Relaxed structures: GaPN2O

Biaxial strain was applied to GaPN2O in the (001) plane. Positive strain is tensile. Indices refer to the conventional cell of the ordered crystal (Cm). The atoms and the rest of the lattice relaxed, so that the only stress is the imposed one.

GaPN2O (Cm), relaxed in PBEsol (VASP):
{"group": "Cm", "cell": {"a": 5.343, "b": 8.793, "c": 5.04, "beta": 91.29}, "sites": [["Ga", "4b", 0.3443, 0.3294, 0.2331], ["N", "4b", 0.159, 0.1774, 0.4092], ["N", "4b", 0.4052, 0.265, 0.8626], ["O", "2a", 0.1673, 0.5, 0.2302], ["O", "2a", 0.1838, 0, 0.8341], ["P", "4b", 0.1659, 0.1738, 0.7202]]}

GaPN2O (Cm), -3% biaxial strain in the (001) plane, relaxed in PBEsol (VASP):
{"group": "Cm", "cell": {"a": 5.183, "b": 8.529, "c": 5.094, "beta": 91.44}, "sites": [["Ga", "4b", 0.1592, 0.1703, 0.7683], ["N", "4b", 0.0987, 0.2257, 0.1391], ["N", "4b", 0.3393, 0.3276, 0.5884], ["O", "2a", 0.2886, 0.5, 0.1615], ["O", "2a", 0.3546, 0, 0.7694], ["P", "4b", 0.3312, 0.327, 0.2814]]}

GaPN2O (Cm), -1.5% biaxial strain in the (001) plane, relaxed in PBEsol (VASP):
{"group": "Cm", "cell": {"a": 5.263, "b": 8.661, "c": 5.066, "beta": 91.35}, "sites": [["Ga", "4b", 0.1572, 0.1706, 0.7677], ["N", "4b", 0.0959, 0.2315, 0.138], ["N", "4b", 0.3399, 0.3252, 0.5896], ["O", "2a", 0.3051, 0.5, 0.163], ["O", "2a", 0.3433, 0, 0.771], ["P", "4b", 0.3328, 0.3266, 0.2805]]}

GaPN2O (Cm), +1.5% biaxial strain in the (001) plane, relaxed in PBEsol (VASP):
{"group": "Cm", "cell": {"a": 5.423, "b": 8.925, "c": 5.016, "beta": 91.25}, "sites": [["Ga", "4b", 0.1546, 0.1706, 0.7661], ["N", "4b", 0.0948, 0.2368, 0.1373], ["N", "4b", 0.3423, 0.3198, 0.592], ["O", "2a", 0.3228, 0, 0.7666], ["O", "2a", 0.323, 0.5, 0.1693], ["P", "4b", 0.3354, 0.3258, 0.2794]]}

GaPN2O (Cm), +3% biaxial strain in the (001) plane, relaxed in PBEsol (VASP):
{"group": "Cm", "cell": {"a": 5.503, "b": 9.057, "c": 4.994, "beta": 91.23}, "sites": [["Ga", "4b", 0.1536, 0.1704, 0.7653], ["N", "4b", 0.0955, 0.2376, 0.1373], ["N", "4b", 0.3439, 0.3168, 0.5933], ["O", "2a", 0.3133, 0, 0.7617], ["O", "2a", 0.3277, 0.5, 0.1731], ["P", "4b", 0.3365, 0.3254, 0.2793]]}

GaPN2O (Cm), +3% biaxial strain in the (001) plane, other dimensions held, relaxed in PBEsol (VASP):
{"group": "Cm", "cell": {"a": 5.503, "b": 9.057, "c": 5.04, "beta": 91.33}, "sites": [["Ga", "4b", 0.1529, 0.171, 0.7654], ["N", "4b", 0.0958, 0.2377, 0.1367], ["N", "4b", 0.3446, 0.3155, 0.5907], ["O", "2a", 0.3111, 0, 0.7655], ["O", "2a", 0.328, 0.5, 0.1757], ["P", "4b", 0.3372, 0.325, 0.2793]]}
